Relaxed structures: Ca3Tl4Al2

In Ca3Tl4Al2, a fraction x of the Ca atoms was replaced by Mg. Every composition used one cell of 9 atoms with 3 of these sites, and the atoms and the lattice relaxed.

Ca3Tl4Al2 (C2/m), relaxed in r2SCAN (VASP):
{"group": "C2/m", "cell": {"a": 11.565, "b": 4.852, "c": 9.302, "beta": 114.59}, "sites": [["Al", "4i", 0.1119, 0.5, 0.2776], ["Ca", "2a", 0, 0, 0], ["Ca", "4i", 0.1629, 0.5, 0.6752], ["Tl", "4i", 0.0982, 0, 0.4264], ["Tl", "4i", 0.1797, 0.5, 0.0203]]}

Ca3Tl4Al2 (C2/m), relaxed in WC (GPAW):
{"group": "C2/m", "cell": {"a": 11.391, "b": 4.844, "c": 9.247, "beta": 115.8}, "sites": [["Al", "4i", 0.1129, 0.5, 0.279], ["Ca", "2a", 0, 0, 0], ["Ca", "4i", 0.1617, 0.5, 0.6748], ["Tl", "4i", 0.0967, 0, 0.4246], ["Tl", "4i", 0.1811, 0.5, 0.0219]]}

Ca3Tl4Al2 (C2/m), relaxed in r2SCAN+rVV10 (VASP):
{"group": "C2/m", "cell": {"a": 11.479, "b": 4.837, "c": 9.259, "beta": 114.88}, "sites": [["Al", "4i", 0.1115, 0.5, 0.2775], ["Ca", "2a", 0, 0, 0], ["Ca", "4i", 0.163, 0.5, 0.6751], ["Tl", "4i", 0.0974, 0, 0.4257], ["Tl", "4i", 0.1801, 0.5, 0.0207]]}

Ca3Tl4Al2 (C2/m), relaxed in LDA (SIESTA):
{"group": "C2/m", "cell": {"a": 11.237, "b": 4.809, "c": 9.142, "beta": 116.6}, "sites": [["Al", "4i", 0.1109, 0.5, 0.2777], ["Ca", "2a", 0, 0, 0], ["Ca", "4i", 0.1629, 0.5, 0.6742], ["Tl", "4i", 0.0959, 0, 0.4239], ["Tl", "4i", 0.1805, 0.5, 0.0214]]}

Ca2MgTl4Al2 (C2/m), relaxed in PBEsol (VASP):
{"group": "C2/m", "cell": {"a": 11.4, "b": 4.789, "c": 9.418, "beta": 119.96}, "sites": [["Al", "4i", 0.1053, 0.5, 0.2725], ["Ca", "4i", 0.1709, 0.5, 0.6811], ["Mg", "2a", 0, 0, 0], ["Tl", "4i", 0.091, 0, 0.4193], ["Tl", "4i", 0.1728, 0.5, 0.0207]]}

Ca2MgTl4Al2 (C2/m), relaxed in WC (GPAW):
{"group": "C2/m", "cell": {"a": 11.405, "b": 4.78, "c": 9.4, "beta": 119.74}, "sites": [["Al", "4i", 0.105, 0.5, 0.2725], ["Ca", "4i", 0.1709, 0.5, 0.6813], ["Mg", "2a", 0, 0, 0], ["Tl", "4i", 0.091, 0, 0.4199], ["Tl", "4i", 0.1727, 0.5, 0.0207]]}

Ca2MgTl4Al2 (C2/m), relaxed in r2SCAN+rVV10 (VASP):
{"group": "C2/m", "cell": {"a": 11.503, "b": 4.738, "c": 9.466, "beta": 119.36}, "sites": [["Al", "4i", 0.1035, 0.5, 0.2699], ["Ca", "4i", 0.1715, 0.5, 0.6827], ["Mg", "2a", 0, 0, 0], ["Tl", "4i", 0.0937, 0, 0.4224], ["Tl", "4i", 0.1703, 0.5, 0.0186]]}

Ca2MgTl4Al2 (C2/m), relaxed in LDA (SIESTA):
{"group": "C2/m", "cell": {"a": 11.25, "b": 4.766, "c": 9.258, "beta": 120.07}, "sites": [["Al", "4i", 0.1046, 0.5, 0.2736], ["Ca", "4i", 0.1713, 0.5, 0.6802], ["Mg", "2a", 0, 0, 0], ["Tl", "4i", 0.09, 0, 0.4193], ["Tl", "4i", 0.1744, 0.5, 0.0224]]}

CaMg2Tl4Al2 (C2/m), relaxed in PBEsol (VASP):
{"group": "C2/m", "cell": {"a": 10.837, "b": 5.135, "c": 9.03, "beta": 120.46}, "sites": [["Al", "4i", 0.1129, 0.5, 0.2879], ["Ca", "2a", 0, 0, 0], ["Mg", "4i", 0.1528, 0.5, 0.6635], ["Tl", "4i", 0.0915, 0, 0.4125], ["Tl", "4i", 0.1903, 0.5, 0.0302]]}

CaMg2Tl4Al2 (C2/m), relaxed in WC (GPAW):
{"group": "C2/m", "cell": {"a": 10.848, "b": 5.129, "c": 8.96, "beta": 119.74}, "sites": [["Al", "4i", 0.1135, 0.5, 0.2871], ["Ca", "2a", 0, 0, 0], ["Mg", "4i", 0.1524, 0.5, 0.663], ["Tl", "4i", 0.094, 0, 0.4153], ["Tl", "4i", 0.1876, 0.5, 0.0245]]}

Mg3Tl4Al2 (C2/m), unstable to distortion according to a learned potential, relaxed in PBEsol (VASP):
{"group": "C2/m", "cell": {"a": 10.981, "b": 5.122, "c": 9.079, "beta": 124.78}, "sites": [["Al", "4i", 0.1013, 0.5, 0.2836], ["Mg", "2a", 0, 0, 0], ["Mg", "4i", 0.1627, 0.5, 0.6711], ["Tl", "4i", 0.0813, 0, 0.4041], ["Tl", "4i", 0.1995, 0.5, 0.0532]]}

Mg3Tl4Al2 (C2/m), unstable to distortion according to a learned potential, relaxed in WC (GPAW):
{"group": "C2/m", "cell": {"a": 10.993, "b": 5.101, "c": 9.091, "beta": 124.87}, "sites": [["Al", "4i", 0.103, 0.5, 0.2843], ["Mg", "2a", 0, 0, 0], ["Mg", "4i", 0.1626, 0.5, 0.6716], ["Tl", "4i", 0.0801, 0, 0.4033], ["Tl", "4i", 0.1984, 0.5, 0.0515]]}

Mg3Tl4Al2 (C2/m), unstable to distortion according to a learned potential, relaxed in r2SCAN+rVV10 (VASP):
{"group": "C2/m", "cell": {"a": 11.009, "b": 5.081, "c": 9.073, "beta": 124.42}, "sites": [["Al", "4i", 0.1014, 0.5, 0.2836], ["Mg", "2a", 0, 0, 0], ["Mg", "4i", 0.1627, 0.5, 0.6713], ["Tl", "4i", 0.0844, 0, 0.4074], ["Tl", "4i", 0.1948, 0.5, 0.0483]]}
